Relaxed structures: Ga4Al3P4As3

In Ga4Al3P4As3, one Al atom in 9 (site 3 of 3) was replaced by Ge or Hg. All runs used one cell of 42 atoms, in which the atoms and the lattice relaxed.

Ga4Al3P4As3 (Cm), relaxed in r2SCAN:
{"group": "Cm", "cell": {"a": 17.099, "b": 3.925, "c": 9.614, "beta": 111.95}, "sites": [["Al", "2a", 0.2087, 0.5, 0.1388], ["Al", "2a", 0.3629, 0.5, 0.5776], ["Al", "2a", 0.4276, 0, 0.2776], ["As", "2a", 0.0714, 0.5, 0.4642], ["As", "2a", 0.288, 0, 0.611], ["As", "2a", 0.3548, 0.5, 0.318], ["Ga", "2a", 0.0737, 0.5, 0.7211], ["Ga", "2a", 0.1441, 0, 0.4238], ["Ga", "2a", 0.2849, 0, 0.8631], ["Ga", "2a", 0.4982, 0.5, 0.9978], ["P", "2a", 0.0035, 0, 0.7545], ["P", "2a", 0.1396, 0, 0.174], ["P", "2a", 0.2146, 0.5, 0.8964], ["P", "2a", 0.428, 0, 0.0319]]}

Ga4Al3P4As3 (Cm), relaxed in r2SCAN+D3(BJ):
{"group": "Cm", "cell": {"a": 17.023, "b": 3.908, "c": 9.571, "beta": 111.94}, "sites": [["Al", "2a", 0.2087, 0.5, 0.1388], ["Al", "2a", 0.363, 0.5, 0.5777], ["Al", "2a", 0.4276, 0, 0.2776], ["As", "2a", 0.0713, 0.5, 0.4643], ["As", "2a", 0.288, 0, 0.6111], ["As", "2a", 0.3548, 0.5, 0.318], ["Ga", "2a", 0.0738, 0.5, 0.7212], ["Ga", "2a", 0.1441, 0, 0.4238], ["Ga", "2a", 0.2848, 0, 0.8632], ["Ga", "2a", 0.4981, 0.5, 0.9978], ["P", "2a", 0.0036, 0, 0.7546], ["P", "2a", 0.1395, 0, 0.174], ["P", "2a", 0.2146, 0.5, 0.8964], ["P", "2a", 0.428, 0, 0.0317]]}

Ge substituting for Al (site 3 of 3) in Ga4Al3P4As3 (Cm), 1 in 9, relaxed in r2SCAN:
42
Lattice="3.6167 0 -8.9335 -8.5561 5.8958 0.0135 8.5561 5.8958 -0.0135" pbc="T T T"
Ga 3.634 3.918 -8.917
Ga -4.919 5.896 -8.892
Ga 3.634 7.874 -8.917
P 8.125 3.929 -8.018
P -0.426 5.896 -8.002
P 8.125 7.862 -8.018
Ga -1.749 3.934 -7.701
Ga 6.819 5.896 -7.714
Ga -1.749 7.858 -7.701
P 11.223 5.896 -6.75
P 2.668 3.924 -6.747
P 2.668 7.867 -6.747
Ga 1.367 5.896 -6.452
Ga 1.346 1.96 -6.437
Ga 1.346 9.832 -6.437
As 5.834 5.896 -5.474
As -2.716 3.935 -5.45
As -2.716 7.857 -5.45
Al 4.439 3.93 -5.186
Al 4.439 7.862 -5.186
Al -4.123 5.896 -5.143
As 0.435 5.896 -4.164
As 0.455 1.959 -4.147
As 0.455 9.833 -4.147
Ga -0.936 3.913 -3.77
Ga 7.613 5.896 -3.791
Ga -0.936 7.879 -3.77
As 3.655 3.879 -2.866
As 3.655 7.913 -2.866
As -4.918 5.896 -2.828
Al 2.229 1.949 -2.476
Ge 2.261 5.896 -2.478
Al 2.229 9.843 -2.476
P -1.764 3.93 -1.552
P 6.791 5.896 -1.562
P -1.764 7.862 -1.552
Al 5.492 3.932 -1.235
Al -3.071 5.896 -1.228
Al 5.492 7.86 -1.235
P 1.347 1.962 -0.286
P 1.328 5.896 -0.254
P 1.347 9.829 -0.286

Ge substituting for Al (site 3 of 3) in Ga4Al3P4As3 (Cm), 1 in 9, relaxed in PBEsol:
42
Lattice="3.6044 0 -8.9115 -8.5376 5.8843 0.0092 8.5376 5.8843 -0.0092" pbc="T T T"
Ga 3.628 3.909 -8.901
Ga -4.909 5.884 -8.872
Ga 3.628 7.859 -8.901
P 8.1 3.92 -7.993
P -0.435 5.884 -7.977
P 8.1 7.849 -7.993
Ga -1.748 3.925 -7.683
Ga 6.806 5.884 -7.701
Ga -1.748 7.844 -7.683
P 2.655 3.92 -6.74
P 11.187 5.884 -6.735
P 2.655 7.849 -6.74
Ga 1.341 1.958 -6.429
Ga 1.361 5.884 -6.44
Ga 1.341 9.81 -6.429
As 5.82 5.884 -5.465
As -2.714 3.927 -5.436
As -2.714 7.841 -5.436
Al 4.418 3.925 -5.175
Al 4.418 7.843 -5.175
Al -4.126 5.884 -5.139
As 0.43 5.884 -4.153
As 0.454 1.956 -4.144
As 0.454 9.813 -4.144
Ga -0.939 3.902 -3.756
Ga 7.596 5.884 -3.783
Ga -0.939 7.867 -3.756
As 3.64 3.881 -2.847
As -4.901 5.884 -2.821
As 3.64 7.887 -2.847
Al 2.218 1.942 -2.462
Ge 2.248 5.884 -2.478
Al 2.218 9.827 -2.462
P 6.789 5.884 -1.556
P -1.757 3.921 -1.545
P -1.757 7.848 -1.545
Al 5.487 3.929 -1.223
Al -3.059 5.884 -1.218
Al 5.487 7.839 -1.223
P 1.343 1.957 -0.274
P 1.335 5.884 -0.267
P 1.343 9.812 -0.274

Ge substituting for Al (site 3 of 3) in Ga4Al3P4As3 (Cm), 1 in 9, relaxed in r2SCAN+D3(BJ):
42
Lattice="3.6013 0 -8.8909 -8.5136 5.8687 0.0159 8.5136 5.8687 -0.0159" pbc="T T T"
Ga 3.619 3.899 -8.877
Ga 3.619 7.839 -8.877
Ga -4.891 5.869 -8.846
P 8.085 3.911 -7.981
P -0.422 5.869 -7.959
P 8.085 7.826 -7.981
Ga -1.737 3.916 -7.662
Ga 6.788 5.869 -7.68
Ga -1.737 7.821 -7.662
P 2.655 3.905 -6.718
P 11.167 5.869 -6.722
P 2.655 7.832 -6.718
Ga 1.34 1.951 -6.407
Ga 1.366 5.869 -6.419
Ga 1.34 9.787 -6.407
As 5.805 5.869 -5.452
As -2.7 3.918 -5.422
As -2.7 7.82 -5.422
Al 4.417 3.911 -5.162
Al 4.417 7.826 -5.162
Al -4.102 5.869 -5.117
As 0.454 1.949 -4.129
As 0.439 5.869 -4.14
As 0.454 9.788 -4.129
Ga 7.575 5.869 -3.777
Ga -0.928 3.894 -3.748
Ga -0.928 7.843 -3.748
As 3.635 3.862 -2.853
As 3.635 7.875 -2.853
As -4.891 5.869 -2.812
Al 2.217 1.938 -2.463
Ge 2.252 5.869 -2.465
Al 2.217 9.799 -2.463
P 6.76 5.869 -1.557
P -1.756 3.911 -1.543
P -1.756 7.826 -1.543
Al 5.465 3.915 -1.23
Al -3.054 5.869 -1.218
Al 5.465 7.822 -1.23
P 1.34 1.952 -0.282
P 1.321 5.869 -0.258
P 1.34 9.785 -0.282

Ge substituting for Al (site 3 of 3) in Ga4Al3P4As3 (Cm), 1 in 9, relaxed in HSE06:
42
Lattice="3.6054 0 -8.9428 -8.5766 5.9028 -0.0056 8.5766 5.9028 0.0056" pbc="T T T"
Ga 3.628 3.927 -8.929
Ga -4.948 5.903 -8.924
Ga 3.628 7.878 -8.929
P 8.131 3.933 -8.012
P -0.447 5.903 -8.027
P 8.131 7.873 -8.012
Ga -1.773 3.938 -7.725
Ga 6.819 5.903 -7.715
Ga -1.773 7.868 -7.725
P 2.663 3.935 -6.749
P 11.237 5.903 -6.737
P 2.663 7.871 -6.749
Ga 1.346 5.903 -6.468
Ga 1.337 1.966 -6.447
Ga 1.337 9.839 -6.447
As -2.74 3.937 -5.469
As 5.838 5.903 -5.463
As -2.74 7.869 -5.469
Al 4.433 3.937 -5.183
Al -4.149 5.903 -5.17
Al 4.433 7.869 -5.183
As 0.416 5.903 -4.176
As 0.45 1.966 -4.15
As 0.45 9.839 -4.15
Ga -0.958 3.918 -3.781
Ga 7.627 5.903 -3.778
Ga -0.958 7.887 -3.781
As -4.938 5.903 -2.851
As 3.663 3.884 -2.85
As 3.663 7.922 -2.85
Al 2.229 1.952 -2.477
Ge 2.255 5.903 -2.491
Al 2.229 9.853 -2.477
P -1.773 3.936 -1.552
P -1.773 7.87 -1.552
P 6.806 5.903 -1.545
Al 5.504 3.937 -1.223
Al -3.085 5.903 -1.245
Al 5.504 7.868 -1.223
P 1.352 1.966 -0.284
P 1.347 5.903 -0.256
P 1.352 9.84 -0.284

Hg substituting for Al (site 3 of 3) in Ga4Al3P4As3 (Cm), 1 in 9, relaxed in r2SCAN:
42
Lattice="3.6278 0 -8.9633 -8.6132 5.8656 0.0011 8.6132 5.8656 -0.0011" pbc="T T T"
Ga 3.647 3.921 -8.907
Ga -4.953 5.866 -8.936
Ga 3.647 7.81 -8.907
P -0.448 5.866 -8.086
P 8.174 3.911 -8.037
P 8.174 7.82 -8.037
Ga -1.77 3.913 -7.757
Ga -1.77 7.818 -7.757
Ga 6.845 5.866 -7.7
P 11.281 5.866 -6.769
P 2.648 3.908 -6.746
P 2.648 7.823 -6.746
Ga 1.331 1.952 -6.455
Ga 1.307 5.866 -6.496
Ga 1.331 9.779 -6.455
As -2.75 3.912 -5.513
As -2.75 7.819 -5.513
As 5.886 5.866 -5.443
Al 4.452 3.908 -5.202
Al -4.171 5.866 -5.194
Al 4.452 7.823 -5.202
As 0.376 5.866 -4.25
As 0.447 1.96 -4.157
As 0.447 9.771 -4.157
Ga -0.978 3.914 -3.817
Ga 7.665 5.866 -3.765
Ga -0.978 7.817 -3.817
As 3.771 3.807 -2.877
As -4.959 5.866 -2.869
As 3.771 7.924 -2.877
Al 2.236 1.97 -2.486
Al 2.236 9.761 -2.486
Hg 2.211 5.866 -2.449
P -1.736 3.926 -1.557
P -1.736 7.805 -1.557
P 6.852 5.866 -1.539
Al -3.085 5.866 -1.27
Al 5.555 3.89 -1.231
Al 5.555 7.841 -1.231
P 1.356 1.966 -0.285
P 1.356 9.766 -0.285
P 1.329 5.866 -0.13

Hg substituting for Al (site 3 of 3) in Ga4Al3P4As3 (Cm), 1 in 9, relaxed in PBEsol:
42
Lattice="3.6226 0 -8.9441 -8.6017 5.8485 0.0008 8.6017 5.8485 -0.0008" pbc="T T T"
Ga 3.646 3.911 -8.885
Ga -4.943 5.849 -8.915
Ga 3.646 7.786 -8.885
P -0.451 5.849 -8.07
P 8.16 3.9 -8.021
P 8.16 7.797 -8.021
Ga -1.767 3.902 -7.743
Ga 6.839 5.849 -7.687
Ga -1.767 7.795 -7.743
P 11.258 5.849 -6.76
P 2.635 3.898 -6.737
P 2.635 7.799 -6.737
Ga 1.299 5.849 -6.484
Ga 1.326 1.946 -6.445
Ga 1.326 9.751 -6.445
As -2.746 3.901 -5.504
As -2.746 7.796 -5.504
As 5.881 5.849 -5.434
Al 4.437 3.898 -5.197
Al -4.176 5.849 -5.185
Al 4.437 7.799 -5.197
As 0.446 1.956 -4.151
As 0.387 5.849 -4.231
As 0.446 9.741 -4.151
Ga -0.98 3.904 -3.807
Ga 7.652 5.849 -3.753
Ga -0.98 7.793 -3.807
As 3.766 3.805 -2.868
As -4.952 5.849 -2.86
As 3.766 7.892 -2.868
Al 2.231 1.968 -2.476
Al 2.231 9.729 -2.476
Hg 2.216 5.849 -2.44
P -1.724 3.916 -1.551
P -1.724 7.781 -1.551
P 6.851 5.849 -1.532
Al -3.076 5.849 -1.267
Al 5.554 3.877 -1.226
Al 5.554 7.82 -1.226
P 1.353 1.961 -0.277
P 1.353 9.736 -0.277
P 1.334 5.849 -0.136

Hg substituting for Al (site 3 of 3) in Ga4Al3P4As3 (Cm), 1 in 9, relaxed in r2SCAN+D3(BJ):
42
Lattice="3.6108 0 -8.9223 -8.5742 5.8378 0.0006 8.5742 5.8378 -0.0006" pbc="T T T"
Ga 3.631 3.902 -8.865
Ga -4.93 5.838 -8.895
Ga 3.631 7.774 -8.865
P -0.448 5.838 -8.051
P 8.136 3.893 -8
P 8.136 7.783 -8
Ga -1.762 3.894 -7.722
Ga 6.815 5.838 -7.664
Ga -1.762 7.781 -7.722
P 2.633 3.889 -6.716
P 11.228 5.838 -6.738
P 2.633 7.786 -6.716
Ga 1.3 5.838 -6.468
Ga 1.323 1.942 -6.426
Ga 1.323 9.733 -6.426
As -2.738 3.893 -5.489
As -2.738 7.782 -5.489
As 5.86 5.838 -5.418
Al 4.43 3.891 -5.179
Al -4.154 5.838 -5.17
Al 4.43 7.785 -5.179
As 0.374 5.838 -4.232
As 0.445 1.951 -4.139
As 0.445 9.724 -4.139
Ga -0.975 3.895 -3.8
Ga -0.975 7.781 -3.8
Ga 7.63 5.838 -3.746
As 3.756 3.789 -2.864
As -4.937 5.838 -2.856
As 3.756 7.887 -2.864
Al 2.225 1.962 -2.474
Al 2.225 9.714 -2.474
Hg 2.202 5.838 -2.438
P -1.726 3.908 -1.55
P 6.823 5.838 -1.531
P -1.726 7.768 -1.55
Al -3.07 5.838 -1.266
Al 5.531 3.871 -1.224
Al 5.531 7.804 -1.224
P 1.35 1.956 -0.282
P 1.35 9.719 -0.282
P 1.324 5.838 -0.128
